Computed properties of B4NP2Sb (P3m1)

This crystal was built from Ga4NP2Sb (P3m1; itself made from GaP by substitution) by replacing Ga by B.

How was it computed?
Structure relaxed by r2SCAN in the program VASP. Also run on that structure: RPA@r2SCAN (VASP).

Computing times, on virtual CPUs of a shared Intel Xeon server
Method | k-points | One run
r2SCAN (VASP) | 14×14×4 | 3.1 min on 1 CPU
r2SCAN+rVV10 (VASP) | 14×14×4 | 5.3 min on 1 CPU
mBEEF (VASP) | 14×14×4 | 2.4 min on 1 CPU
HSE06 (VASP) | 12×12×4 | 16 min on 16 CPUs
RPA@r2SCAN (VASP) | n/a | 46 min on 16 CPUs
One run is the wall time to compute the 8-atom cell from scratch, at fixed geometry with those k-points, plus any analysis of its bands, orbitals and charges, which differs between methods. HSE06 (VASP) takes its exact exchange from every second k-point along each axis. The RPA's time for a cell covers about twenty starts of its program, on the primitive cell and several k-meshes, which count as one run.

A machine-learned potential finds that this structure, once disturbed, distorts and gains at least 197 meV per atom. The formation energy's elemental references include orthorhombic P. The RPA's numerical error is about 5 meV per atom in a crystal with a clear gap and 15 in one without, or at times three times that, so it doesn't resolve smaller differences. The density of states is a broadened average over interpolated bands, and can be 20% or more from the value at the Fermi level itself.

Where are the atoms?
The crystal is trigonal (P3m1). Its primitive cell in JSON:
{"lattice_angstrom": [[3.2136, 0.0, 0.0], [-1.6068, 2.783, 0.0], [0.0, 0.0, 10.6183]], "species": ["N", "P", "P", "B", "B", "B", "B", "Sb"], "fractional": [[0.3333, 0.6667, 0.1791], [0.6667, 0.3333, 0.4123], [0.6667, 0.3333, 0.9612], [0.6667, 0.3333, 0.227], [0.3333, 0.6667, 0.0286], [0.6667, 0.3333, 0.7813], [0.3333, 0.6667, 0.4712], [0.3333, 0.6667, 0.6873]]}

What does the calculation predict?
Property | r2SCAN | RPA@r2SCAN
Formation energy (eV/atom) | 0.131 | 0.102
Volume per atom (Å³) | 11.87 | n/a
Density of states at E_F (states/eV per atom) | 0.11 | n/a

It has no band gap in r2SCAN, and the states at the Fermi level are mainly B p and B s. It has none in HSE06 either.

What is known of its stability?
At 0 K, the machine-learned potential PET-OMat-S finds it unstable against strain. In r2SCAN it is unstable against its elements.